Relaxed structures: TaNb3N4

Hydrostatic pressure was applied to TaNb3N4. The atoms and the lattice relaxed at each pressure.

TaNb3N4 (P3m1), unstable to distortion according to a learned potential, relaxed in LDA (VASP):
{"group": "P3m1", "cell": {"a": 2.944, "c": 11.137}, "sites": [["N", "1a", 0, 0, 0.2503], ["N", "1b", "1/3", "2/3", 0.4994], ["N", "1b", "1/3", "2/3", 0.9984], ["N", "1c", "2/3", "1/3", 0.753], ["Nb", "1a", 0, 0, 0.6209], ["Nb", "1c", "2/3", "1/3", 0.1223], ["Nb", "1c", "2/3", "1/3", 0.3778], ["Ta", "1a", 0, 0, 0.8779]]}

TaNb3N4 (P3m1), at 3 GPa, relaxed in LDA (VASP):
{"group": "P3m1", "cell": {"a": 2.933, "c": 11.122}, "sites": [["N", "1a", 0, 0, 0.2503], ["N", "1b", "1/3", "2/3", 0.4995], ["N", "1b", "1/3", "2/3", 0.9985], ["N", "1c", "2/3", "1/3", 0.7528], ["Nb", "1a", 0, 0, 0.621], ["Nb", "1c", "2/3", "1/3", 0.1224], ["Nb", "1c", "2/3", "1/3", 0.3777], ["Ta", "1a", 0, 0, 0.8779]]}

TaNb3N4 (P3m1), at 6 GPa, relaxed in LDA (VASP):
{"group": "P3m1", "cell": {"a": 2.923, "c": 11.106}, "sites": [["N", "1a", 0, 0, 0.2503], ["N", "1b", "1/3", "2/3", 0.4995], ["N", "1b", "1/3", "2/3", 0.9986], ["N", "1c", "2/3", "1/3", 0.7526], ["Nb", "1a", 0, 0, 0.621], ["Nb", "1c", "2/3", "1/3", 0.1224], ["Nb", "1c", "2/3", "1/3", 0.3777], ["Ta", "1a", 0, 0, 0.8778]]}

TaNb3N4 (P3m1), at 9 GPa, relaxed in LDA (VASP):
{"group": "P3m1", "cell": {"a": 2.913, "c": 11.09}, "sites": [["N", "1a", 0, 0, 0.2503], ["N", "1b", "1/3", "2/3", 0.4995], ["N", "1b", "1/3", "2/3", 0.9987], ["N", "1c", "2/3", "1/3", 0.7525], ["Nb", "1a", 0, 0, 0.6211], ["Nb", "1c", "2/3", "1/3", 0.1225], ["Nb", "1c", "2/3", "1/3", 0.3777], ["Ta", "1a", 0, 0, 0.8778]]}
